Relaxed structures: Ga4P3As

Superlattices of Ga4P3As and Al4P3As were built with (010) interfaces. Each has n planes of Ga and then n of Al, and n was varied. Indices refer to the conventional cell of the ordered crystal (Amm2). On the cubic axes of the simpler crystal in which P and As aren't told apart, (010) is of the type {110}. Each stands free: its atoms and lattice relaxed, so the two kinds of layer share one in-plane lattice. The two pure crystals are given unstrained, in the same structure.

Al2Ga2P3As (Amm2), 1 + 1 superlattice, relaxed in PBE (VASP):
{"group": "Amm2", "cell": {"a": 3.936, "b": 7.871, "c": 11.116}, "sites": [["Al", "2a", 0, 0, 0.5054], ["Al", "2a", 0, 0, 0.9993], ["As", "2b", 0.5, 0, 0.3757], ["Ga", "4e", 0.5, 0.2452, 0.7478], ["P", "2b", 0.5, 0, 0.8755], ["P", "4d", 0, 0.2494, 0.1243]]}

Al2Ga2P3As (Pm), 2 + 2 superlattice, relaxed in PBE (VASP):
{"group": "Pm", "cell": {"a": 7.872, "b": 3.935, "c": 11.117, "beta": 90.0}, "sites": [["Al", "1a", 0.0001, 0, 0.0004], ["Al", "1a", 0.0003, 0, 0.4951], ["Al", "1b", 0.2438, 0.5, 0.2526], ["Al", "1b", 0.2552, 0.5, 0.7526], ["As", "1b", 0.001, 0.5, 0.6249], ["As", "1b", 0.4987, 0.5, 0.1256], ["Ga", "1a", 0.5005, 0, 0.995], ["Ga", "1a", 0.5006, 0, 0.5005], ["Ga", "1b", 0.7451, 0.5, 0.752], ["Ga", "1b", 0.7545, 0.5, 0.252], ["P", "1a", 0.2492, 0, 0.8747], ["P", "1a", 0.2502, 0, 0.3747], ["P", "1a", 0.7504, 0, 0.3752], ["P", "1a", 0.7508, 0, 0.8752], ["P", "1b", 0.0002, 0.5, 0.1244], ["P", "1b", 0.4995, 0.5, 0.6253]]}
